Relaxed structures: HfZrAuAg

One point defect at a time was put into HfZrAuAg: Au-on-Zr antisite; Hf vacancy; Zr-on-Hf antisite. The perfect cell has 32 atoms. Its lattice was held, and the atoms relaxed.

A neutral Au-on-Zr antisite in HfZrAuAg (P4mm), 32-atom cell, relaxed in r2SCAN:
{"group": "I4mm", "cell": {"a": 9.857, "c": 12.918}, "sites": [["Ag", "8d", 0, 0.2349, 0.2642], ["Ag", "8d", 0, 0.25, 0.7689], ["Au", "2a", 0, 0, 0.1127], ["Au", "2a", 0, 0, 0.3949], ["Au", "2a", 0, 0, 0.8825], ["Au", "4b", 0, 0.5, 0.3854], ["Au", "8c", 0.25, 0.25, 0.8888], ["Hf", "8d", 0, 0.2511, 0.5005], ["Hf", "8d", 0, 0.2524, 0.0007], ["Zr", "2a", 0, 0, 0.6475], ["Zr", "4b", 0, 0.5, 0.148], ["Zr", "8c", 0.2483, 0.2483, 0.6491]]}

A neutral Au-on-Zr antisite in HfZrAuAg (P4mm), 32-atom cell, relaxed in PBEsol:
{"group": "I4mm", "cell": {"a": 9.767, "c": 12.801}, "sites": [["Ag", "8d", 0, 0.2369, 0.2642], ["Ag", "8d", 0, 0.2497, 0.7687], ["Au", "2a", 0, 0, 0.1168], ["Au", "2a", 0, 0, 0.3932], ["Au", "2a", 0, 0, 0.8834], ["Au", "4b", 0, 0.5, 0.3849], ["Au", "8c", 0.25, 0.25, 0.8881], ["Hf", "8d", 0, 0.2509, 0.5005], ["Hf", "8d", 0, 0.2518, 0.0015], ["Zr", "2a", 0, 0, 0.6475], ["Zr", "4b", 0, 0.5, 0.1477], ["Zr", "8c", 0.2484, 0.2484, 0.6488]]}

A neutral Hf vacancy in HfZrAuAg (P4mm), 32-atom cell, relaxed in r2SCAN:
{"group": "I4mm", "cell": {"a": 9.857, "c": 12.918}, "sites": [["Ag", "2a", 0, 0, 0.2651], ["Ag", "2a", 0, 0, 0.7716], ["Ag", "4b", 0, 0.5, 0.2658], ["Ag", "8c", 0.2486, 0.2486, 0.7666], ["Au", "8d", 0, 0.2372, 0.8985], ["Au", "8d", 0, 0.2494, 0.3829], ["Hf", "2a", 0, 0, 0.5003], ["Hf", "4b", 0, 0.5, 0.4981], ["Hf", "8c", 0.2447, 0.2447, 0.4976], ["Zr", "8d", 0, 0.2449, 0.1394], ["Zr", "8d", 0, 0.2494, 0.6471]]}

A neutral Hf vacancy in HfZrAuAg (P4mm), 32-atom cell, relaxed in PBEsol:
{"group": "I4mm", "cell": {"a": 9.767, "c": 12.801}, "sites": [["Ag", "2a", 0, 0, 0.2657], ["Ag", "2a", 0, 0, 0.7697], ["Ag", "4b", 0, 0.5, 0.266], ["Ag", "8c", 0.2488, 0.2488, 0.7665], ["Au", "8d", 0, 0.2366, 0.8976], ["Au", "8d", 0, 0.2495, 0.3828], ["Hf", "2a", 0, 0, 0.501], ["Hf", "4b", 0, 0.5, 0.4983], ["Hf", "8c", 0.245, 0.245, 0.4981], ["Zr", "8d", 0, 0.245, 0.1397], ["Zr", "8d", 0, 0.2498, 0.6474]]}

A neutral Zr-on-Hf antisite in HfZrAuAg (P4mm), 32-atom cell, relaxed in r2SCAN:
{"group": "I4mm", "cell": {"a": 9.857, "c": 12.918}, "sites": [["Ag", "2a", 0, 0, 0.2664], ["Ag", "2a", 0, 0, 0.767], ["Ag", "4b", 0, 0.5, 0.2668], ["Ag", "8c", 0.2499, 0.2499, 0.767], ["Au", "8d", 0, 0.2498, 0.3868], ["Au", "8d", 0, 0.2513, 0.8869], ["Hf", "2a", 0, 0, 0.4992], ["Hf", "4b", 0, 0.5, 0.4993], ["Hf", "8c", 0.2494, 0.2494, 0.4994], ["Zr", "2a", 0, 0, 0.9997], ["Zr", "8d", 0, 0.2499, 0.6458], ["Zr", "8d", 0, 0.2509, 0.1461]]}

A neutral Zr-on-Hf antisite in HfZrAuAg (P4mm), 32-atom cell, relaxed in PBEsol:
{"group": "I4mm", "cell": {"a": 9.767, "c": 12.801}, "sites": [["Ag", "2a", 0, 0, 0.2662], ["Ag", "2a", 0, 0, 0.7669], ["Ag", "4b", 0, 0.5, 0.2667], ["Ag", "8c", 0.2499, 0.2499, 0.7668], ["Au", "8d", 0, 0.2499, 0.3864], ["Au", "8d", 0, 0.2509, 0.8866], ["Hf", "2a", 0, 0, 0.4996], ["Hf", "4b", 0, 0.5, 0.4997], ["Hf", "8c", 0.2494, 0.2494, 0.4997], ["Zr", "2a", 0, 0, 0.0002], ["Zr", "8d", 0, 0.2499, 0.646], ["Zr", "8d", 0, 0.2508, 0.1462]]}
